Crystal record: CdMn2ZnTe4 (R3m)

The starting structure is that of CdMnTe2 (R3m), with 1/2 of the Cd replaced by Zn in one ordered arrangement.

The geometry is from PBE (VASP, 500 eV cutoff) under symmetry constraints. Single-point runs followed with SCAN (VASP). Values from the machine-learned potential SevenNet-l3i5 follow a separate relaxation.

Computing times, on virtual CPUs of a shared server
Method | k-points | One run
PBE (VASP) | 7×7×7 | 3.9 min on 8 CPUs
SCAN (VASP) | 7×7×7 | 24 min on 16 CPUs
SevenNet-l3i5 | n/a | under 1 s on 1 CPU
One run is the wall time to compute the 8-atom cell from scratch, at fixed geometry with those k-points, plus any analysis of its bands, orbitals and charges, which differs between methods.

Spin-orbit coupling is left out of the properties listed below, though the crystal holds Te. The formation energy's elemental references include antiferromagnetic fcc Mn. The spins were started parallel, and another order may lie lower.

data_CdMn2ZnTe4
_symmetry_space_group_name_H-M 'R3m'
_symmetry_Int_Tables_number 160
_cell_length_a 4.518
_cell_length_b 4.518
_cell_length_c 44.071
_cell_angle_alpha 90
_cell_angle_beta 90
_cell_angle_gamma 120
loop_
_atom_site_label
_atom_site_fract_x
_atom_site_fract_y
_atom_site_fract_z
Mn1 0 0 0.2473
Mn2 0 0 0.7522
Zn1 0 0 0.4999
Cd1 0 0 0.0008
Te1 0 0 0.0656
Te2 0 0 0.3091
Te3 0 0 0.5608
Te4 0 0 0.8142

Mn has 4 Te at 2.72 to 2.75 Å; Zn has 4 Te at 2.68 to 2.74 Å; Cd has 4 Te at 2.83 to 2.86 Å.

At 0 K, SevenNet-l3i5 finds no imaginary vibration in a supercell of 32 atoms.

Property | Method and value
Band gap (eV) | PBE gives 0.27, SCAN gives 0.67
Formation energy (eV/atom) | PBE gives −0.266, SevenNet-l3i5 gives −0.289
Spin moment per atom (μB) | PBE gives 1.25, SCAN gives 1.25
Volume per atom (Å³) | PBE gives 32.45, SevenNet-l3i5 gives 32.46
Bulk modulus (GPa) | SevenNet-l3i5 gives 38

The PBE gap is so narrow that the bands may be crossed or inverted.